Ca4Cu3Ag3Ga2 (R-3m)

This crystal was modelled from Ca2Pd3Ga (R-3m) by replacing Pd by Ag, then making a 1 + 1 superlattice of Ag and Cu (0001) planes ({111} on the underlying cubic axes).

Method
Structure relaxed by r2SCAN in our DFT code. Also run on that structure: the hybrid HSE06 (our DFT code). Relaxed separately: PBEsol (our DFT code).

Computing times, on virtual CPUs of a shared AMD EPYC server
Method | k-points | One run
r2SCAN (our DFT code) | 7×7×7 | 2 min on 1 CPU
r2SCAN (VASP) | 7×7×7 | not given
PBEsol (our DFT code) | 7×7×7 | 69 s on 1 CPU
OFR2 (VASP) | 7×7×7 | not given
r2SCAN+SOC (our DFT code) | 7×7×7 | 74 s on 4 CPUs
HSE06 (our DFT code) | 7×7×7 | 56 s on 16 CPUs
One run is the wall time to compute the 12-atom cell from scratch, at fixed geometry with those k-points, plus any analysis of its bands, orbitals and charges, which differs between methods.

HSE06 tends to make a metal's bands too wide and its moments too large, so a GGA is often nearer to measurement. The density of states is a broadened average over interpolated bands, and can be 20% or more from the value at the Fermi level itself. The k-mesh alone can make changes of about 3% in the density of states, so its trend here is hardly resolved.

Structure
The crystal is trigonal (R-3m). Its primitive cell in extended XYZ format, in Å:
12
Lattice="5.5459 0 0 -2.7729 4.8029 0 2.7729 -1.601 8.8914" pbc="T T T"
Ca 0 3.202 0.622
Ca 5.546 0 4.906
Ca 0 3.202 3.824
Ca 5.546 0 8.431
Ga 5.546 0 0.264
Ga 2.773 1.601 4.182
Cu 4.159 0.8 2.223
Cu 2.773 3.202 2.223
Cu 1.386 0.8 2.223
Ag 1.386 2.401 6.669
Ag 2.773 0 6.669
Ag 4.159 2.401 6.669

Properties
Property | Method and value
Formation energy (eV/atom) | r2SCAN gives −0.255, PBEsol gives −0.267
Volume per atom (Å³) | r2SCAN gives 19.74, PBEsol gives 19.14
Bulk modulus (GPa) | PBEsol gives 66
Density of states within 0.4 eV of E_F (states/eV per atom) | r2SCAN gives 0.47, HSE06 gives 0.41, PBEsol gives 0.50
Shear modulus (GPa) | PBEsol gives 27
Debye temperature from elasticity (K) | PBEsol gives 266

It has no band gap in r2SCAN. It has none in HSE06 either.

Stability
At 0 K, PBEsol finds no imaginary vibration at the zone centre.